Relaxed structures: MgCu2

Hydrostatic pressure was applied to MgCu2. The atoms and the lattice relaxed at each pressure.

MgCu2 (Fd-3m), relaxed in RPBE (SIESTA):
{"group": "Fd-3m", "origin": 2, "cell": {"a": 7.13}, "sites": [["Cu", "16d", 0, 0, 0.5], ["Mg", "8a", 0.125, 0.125, 0.125]]}

MgCu2 (Fd-3m), at 5 GPa, relaxed in PBEsol (VASP):
{"group": "Fd-3m", "origin": 2, "cell": {"a": 6.842}, "sites": [["Cu", "16d", 0, 0, 0.5], ["Mg", "8a", 0.125, 0.125, 0.125]]}

MgCu2 (Fd-3m), at 5 GPa, relaxed in PBE (GPAW):
{"group": "Fd-3m", "origin": 2, "cell": {"a": 6.944}, "sites": [["Cu", "16d", 0, 0, 0.5], ["Mg", "8a", 0.125, 0.125, 0.125]]}

MgCu2 (Fd-3m), at 5 GPa, relaxed in RPBE (SIESTA):
{"group": "Fd-3m", "origin": 2, "cell": {"a": 7.009}, "sites": [["Cu", "16d", 0, 0, 0.5], ["Mg", "8a", 0.125, 0.125, 0.125]]}

MgCu2 (Fd-3m), at 10 GPa, relaxed in PBEsol (VASP):
{"group": "Fd-3m", "origin": 2, "cell": {"a": 6.76}, "sites": [["Cu", "16d", 0, 0, 0.5], ["Mg", "8a", 0.125, 0.125, 0.125]]}

MgCu2 (Fd-3m), at 10 GPa, relaxed in PBE (GPAW):
{"group": "Fd-3m", "origin": 2, "cell": {"a": 6.852}, "sites": [["Cu", "16d", 0, 0, 0.5], ["Mg", "8a", 0.125, 0.125, 0.125]]}

MgCu2 (Fd-3m), at 10 GPa, relaxed in RPBE (SIESTA):
{"group": "Fd-3m", "origin": 2, "cell": {"a": 6.913}, "sites": [["Cu", "16d", 0, 0, 0.5], ["Mg", "8a", 0.125, 0.125, 0.125]]}

MgCu2 (Fd-3m), at 15 GPa, relaxed in PBEsol (VASP):
{"group": "Fd-3m", "origin": 2, "cell": {"a": 6.689}, "sites": [["Cu", "16d", 0, 0, 0.5], ["Mg", "8a", 0.125, 0.125, 0.125]]}

MgCu2 (Fd-3m), at 15 GPa, relaxed in PBE (GPAW):
{"group": "Fd-3m", "origin": 2, "cell": {"a": 6.774}, "sites": [["Cu", "16d", 0, 0, 0.5], ["Mg", "8a", 0.125, 0.125, 0.125]]}

MgCu2 (Fd-3m), at 15 GPa, relaxed in RPBE (SIESTA):
{"group": "Fd-3m", "origin": 2, "cell": {"a": 6.834}, "sites": [["Cu", "16d", 0, 0, 0.5], ["Mg", "8a", 0.125, 0.125, 0.125]]}

MgCu2 (Fd-3m), at 20 GPa, relaxed in PBEsol (VASP):
{"group": "Fd-3m", "origin": 2, "cell": {"a": 6.627}, "sites": [["Cu", "16d", 0, 0, 0.5], ["Mg", "8a", 0.125, 0.125, 0.125]]}

MgCu2 (Fd-3m), at 20 GPa, relaxed in PBE (GPAW):
{"group": "Fd-3m", "origin": 2, "cell": {"a": 6.707}, "sites": [["Cu", "16d", 0, 0, 0.5], ["Mg", "8a", 0.125, 0.125, 0.125]]}

MgCu2 (Fd-3m), at 20 GPa, relaxed in RPBE (SIESTA):
{"group": "Fd-3m", "origin": 2, "cell": {"a": 6.763}, "sites": [["Cu", "16d", 0, 0, 0.5], ["Mg", "8a", 0.125, 0.125, 0.125]]}
